Relaxed structures: FeCo2

Biaxial strain was applied to FeCo2 in the (001) plane. Positive strain is tensile. Indices refer to the conventional cell of the ordered crystal (C2/m). On the cubic axes of the simpler crystal in which Fe and Co aren't told apart, (001) is of the type {311}. The atoms and the rest of the lattice relaxed, so that the only stress is the imposed one.

FeCo2 (C2/m), spin-polarized, relaxed in PBEsol (VASP):
{"group": "C2/m", "cell": {"a": 8.152, "b": 2.464, "c": 7.082, "beta": 115.61}, "sites": [["Co", "4i", 0.0037, 0.5, 0.2441], ["Co", "4i", 0.1655, 0, 0.0762], ["Fe", "4i", 0.1659, 0, 0.5893]]}

FeCo2 (C2/m), -1.5% biaxial strain in the (001) plane, spin-polarized, relaxed in PBEsol (VASP):
{"group": "C2/m", "cell": {"a": 8.03, "b": 2.427, "c": 7.189, "beta": 115.56}, "sites": [["Co", "4i", 0.0031, 0.5, 0.244], ["Co", "4i", 0.1653, 0, 0.0761], ["Fe", "4i", 0.1661, 0, 0.5891]]}

FeCo2 (C2/m), +1.5% biaxial strain in the (001) plane, spin-polarized, relaxed in PBEsol (VASP):
{"group": "C2/m", "cell": {"a": 8.274, "b": 2.501, "c": 6.948, "beta": 115.47}, "sites": [["Co", "4i", 0.0042, 0.5, 0.2444], ["Co", "4i", 0.1659, 0, 0.0768], ["Fe", "4i", 0.1653, 0, 0.589]]}

FeCo2 (C2/m), +3% biaxial strain in the (001) plane, spin-polarized, relaxed in PBEsol (VASP):
{"group": "C2/m", "cell": {"a": 8.399, "b": 2.538, "c": 6.77, "beta": 114.92}, "sites": [["Co", "4i", 0.0037, 0.5, 0.2441], ["Co", "4i", 0.1666, 0, 0.0787], ["Fe", "4i", 0.1647, 0, 0.588]]}

FeCo2 (C2/m), +3% biaxial strain in the (001) plane, other dimensions held, spin-polarized, relaxed in PBEsol (VASP):
{"group": "C2/m", "cell": {"a": 8.396, "b": 2.538, "c": 7.123, "beta": 116.28}, "sites": [["Co", "4i", 0.0065, 0.5, 0.2439], ["Co", "4i", 0.1658, 0, 0.0746], ["Fe", "4i", 0.1649, 0, 0.5903]]}
